Crystal record: BaCaPt2N2 (P-4m2)

This crystal was derived from BaCaIr2N2 (P-4m2) by replacing Ir by Pt.

Our DFT code relaxed the cell in r2SCAN, with our DFT code's soft PAW datasets, plane waves to 500 eV, Gaussian smearing of 0.1 eV. A copy was also relaxed with PBEsol (our DFT code).

Computing times, on virtual CPUs of a shared AMD EPYC server
Method | k-points | One run
r2SCAN (our DFT code) | 9×9×5 | 57 s on 1 CPU
PBEsol (our DFT code) | 9×9×5 | 39 s on 1 CPU
r2SCAN+SOC (our DFT code) | 9×9×5 | 2.1 min on 1 CPU
MS-PBEl (VASP) | 9×9×5 | not given
HSE06 (our DFT code) | 7×7×4 | 80 s on 2 CPUs
HISS (our DFT code) | 7×7×4 | 80 s on 2 CPUs
One run is the wall time to compute the 6-atom cell from scratch, at fixed geometry with those k-points, plus any analysis of its bands, orbitals and charges, which differs between methods.

The plasma energy is the unscreened one, from the bands' slopes on the Fermi surface, which was sampled on a fine grid of its own, and not on the k-mesh. It is not the plasmon's energy, which is shifted by transitions between bands. Among metals that have been measured, Drude fits to optical data mostly come within 10% of such values for simple and noble metals. They are up to about 40% lower for transition metals and their compounds, and lower still for strongly correlated ones. The mean over directions is a root mean square, and can be far from the value in any one direction: here the values in the basal plane and along c differ by a factor of up to 6.0. In so anisotropic a metal, the value for the direction that conducts least is rough, and can be off twofold or more. Spin-orbit coupling can matter with Pt: in tests on metals with 5d elements, it lowered the plasma energy by 5% typically and 17% at most. The resistivity is only the part that phonons cause in a perfect, ordered crystal, by the Boltzmann equation with harmonic phonons and no thermal expansion. In tests, half of 74 compounds measured 1.1 to 2 times r2SCAN's value, or 1.2 to 2.1 times PBEsol's, in part from their defects. A quarter measured more, carbides often several times as much, and a few about a third less than was computed. Spin-orbit coupling is left out, and can matter with Pt: in tests with Ta, W, Re, Ir and Pt, leaving it out put the resistivity 4 to 36% low. The mean over directions is the inverse of the mean conductivity, and is near a polycrystal's value.

Tetragonal, P-4m2 (No. 115), with a = 3.824 Å, c = 7.720 Å
N 2g (0, 1/2, 0.283)
Ca 1d (0, 0, 1/2)
Ba 1a (0, 0, 0)
Pt 2f (1/2, 1/2, 0.281)

Property | r2SCAN | PBEsol
Formation energy (eV/atom) | −0.818 | −0.750
Volume per atom (Å³) | 18.81 | 18.31
Resistivity from phonons at 300 K (mean over directions), in μΩ cm | 5.77 | 5.83
Drude plasma energy (mean over directions), in eV | 4.58 | 4.42

It has no band gap in r2SCAN, and the states at the Fermi level are mainly N p and Pt d. It has none in HSE06 or HISS either.

At 0 K, r2SCAN finds no imaginary vibration in a supercell of 192 atoms.